Relaxed structures: HfZr2S6

In HfZr2S6, one Hf atom in 4 was replaced by Nb, Sn or Ta. All runs used one cell of 36 atoms, in which the atoms and the lattice relaxed.

HfZr2S6 (R-3), relaxed in r2SCAN+D3(BJ):
{"group": "R-3", "cell": {"a": 6.334, "c": 17.574}, "sites": [["Hf", "3a", 0, 0, 0], ["S", "18f", 0, 0.6695, 0.0819], ["Zr", "6c", 0, 0, 0.3333]]}

HfZr2S6 (R-3), relaxed in rVV10:
{"group": "R-3", "cell": {"a": 6.392, "c": 17.523}, "sites": [["Hf", "3a", 0, 0, 0], ["S", "18f", 0, 0.3309, 0.9168], ["Zr", "6c", 0, 0, 0.3334]]}

HfZr2S6 (R-3), relaxed in r2SCAN+rVV10:
{"group": "R-3", "cell": {"a": 6.338, "c": 17.605}, "sites": [["Hf", "3a", 0, 0, 0], ["S", "18f", 0, 0.6695, 0.0819], ["Zr", "6c", 0, 0, 0.3333]]}

Nb substituting for Hf in HfZr2S6 (R-3), 1 in 4, relaxed in r2SCAN+D3(BJ):
{"group": "R-3", "cell": {"a": 12.576, "c": 17.548}, "sites": [["Hf", "9e", 0, 0.5, 0], ["Nb", "3a", 0, 0, 0], ["S", "18f", 0.0001, 0.8397, 0.0826], ["S", "18f", 0.0001, 0.666, 0.9171], ["S", "18f", 0.0006, 0.8323, 0.4159], ["S", "18f", 0.0006, 0.1682, 0.2506], ["Zr", "6c", 0, 0, 0.3335], ["Zr", "18f", 0.001, 0.5005, 0.6666]]}

Nb substituting for Hf in HfZr2S6 (R-3), 1 in 4, relaxed in rVV10:
{"group": "R-3", "cell": {"a": 12.694, "c": 17.539}, "sites": [["Hf", "9e", 0, 0.5, 0], ["Nb", "3a", 0, 0, 0], ["S", "18f", 0.0001, 0.8395, 0.0838], ["S", "18f", 0.0001, 0.6662, 0.9159], ["S", "18f", 0.0003, 0.8322, 0.4171], ["S", "18f", 0.0004, 0.1679, 0.2495], ["Zr", "6c", 0, 0, 0.3336], ["Zr", "18f", 0.0011, 0.5005, 0.6666]]}

Nb substituting for Hf in HfZr2S6 (R-3), 1 in 4, relaxed in r2SCAN+rVV10:
{"group": "R-3", "cell": {"a": 12.588, "c": 17.596}, "sites": [["Hf", "9e", 0, 0.5, 0], ["Nb", "3a", 0, 0, 0], ["S", "18f", 0.0001, 0.8397, 0.0825], ["S", "18f", 0.0002, 0.666, 0.9172], ["S", "18f", 0.0006, 0.8323, 0.4158], ["S", "18f", 0.0007, 0.1683, 0.2508], ["Zr", "6c", 0, 0, 0.3335], ["Zr", "18f", 0.001, 0.5004, 0.6667]]}

Sn substituting for Hf in HfZr2S6 (R-3), 1 in 4, relaxed in r2SCAN+D3(BJ):
{"group": "R-3", "cell": {"a": 12.687, "c": 17.602}, "sites": [["Hf", "9e", 0, 0.5, 0], ["S", "18f", 0.0001, 0.1668, 0.9175], ["S", "18f", 0.0002, 0.6651, 0.9184], ["S", "18f", 0.0016, 0.168, 0.2517], ["S", "18f", 0.0016, 0.8336, 0.4152], ["Sn", "3a", 0, 0, 0], ["Zr", "6c", 0, 0, 0.3333], ["Zr", "18f", 0.0012, 0.5007, 0.3333]]}

Sn substituting for Hf in HfZr2S6 (R-3), 1 in 4, relaxed in rVV10:
{"group": "R-3", "cell": {"a": 12.815, "c": 17.539}, "sites": [["Hf", "9e", 0, 0.5, 0], ["S", "18f", 0.0001, 0.1686, 0.9159], ["S", "18f", 0.0002, 0.6652, 0.917], ["S", "18f", 0.0015, 0.1677, 0.2503], ["S", "18f", 0.0016, 0.8339, 0.4165], ["Sn", "3a", 0, 0, 0], ["Zr", "6c", 0, 0, 0.3333], ["Zr", "18f", 0.0016, 0.5009, 0.3333]]}

Sn substituting for Hf in HfZr2S6 (R-3), 1 in 4, relaxed in r2SCAN+rVV10:
{"group": "R-3", "cell": {"a": 12.696, "c": 17.641}, "sites": [["Hf", "9e", 0, 0.5, 0], ["S", "18f", 0.0001, 0.1668, 0.9176], ["S", "18f", 0.0002, 0.665, 0.9184], ["S", "18f", 0.0016, 0.168, 0.2517], ["S", "18f", 0.0016, 0.8336, 0.4151], ["Sn", "3a", 0, 0, 0], ["Zr", "6c", 0, 0, 0.3333], ["Zr", "18f", 0.0012, 0.5007, 0.3333]]}

Ta substituting for Hf in HfZr2S6 (R-3), 1 in 4, relaxed in r2SCAN+D3(BJ):
{"group": "R-3", "cell": {"a": 12.569, "c": 17.573}, "sites": [["Hf", "9e", 0, 0.5, 0], ["S", "18f", 0.0001, 0.841, 0.0821], ["S", "18f", 0.0001, 0.6659, 0.9171], ["S", "18f", 0.0005, 0.8322, 0.4161], ["S", "18f", 0.0005, 0.1681, 0.2506], ["Ta", "3a", 0, 0, 0], ["Zr", "6c", 0, 0, 0.3336], ["Zr", "18f", 0.0002, 0.5, 0.6667]]}

Ta substituting for Hf in HfZr2S6 (R-3), 1 in 4, relaxed in rVV10:
{"group": "R-3", "cell": {"a": 12.688, "c": 17.545}, "sites": [["Hf", "9e", 0, 0.5, 0], ["S", "18f", 0.0001, 0.8407, 0.0833], ["S", "18f", 0.0001, 0.6661, 0.9159], ["S", "18f", 0.0003, 0.8322, 0.4173], ["S", "18f", 0.0004, 0.1679, 0.2494], ["Ta", "3a", 0, 0, 0], ["Zr", "6c", 0, 0, 0.3336], ["Zr", "18f", 0.0001, 0.5, 0.6666]]}

Ta substituting for Hf in HfZr2S6 (R-3), 1 in 4, relaxed in r2SCAN+rVV10:
{"group": "R-3", "cell": {"a": 12.579, "c": 17.618}, "sites": [["Hf", "9e", 0, 0.5, 0], ["S", "18f", 0.0001, 0.841, 0.082], ["S", "18f", 0.0001, 0.6659, 0.9172], ["S", "18f", 0.0005, 0.8322, 0.416], ["S", "18f", 0.0006, 0.1682, 0.2507], ["Ta", "3a", 0, 0, 0], ["Zr", "6c", 0, 0, 0.3335], ["Zr", "18f", 0.0002, 0.5, 0.6667]]}
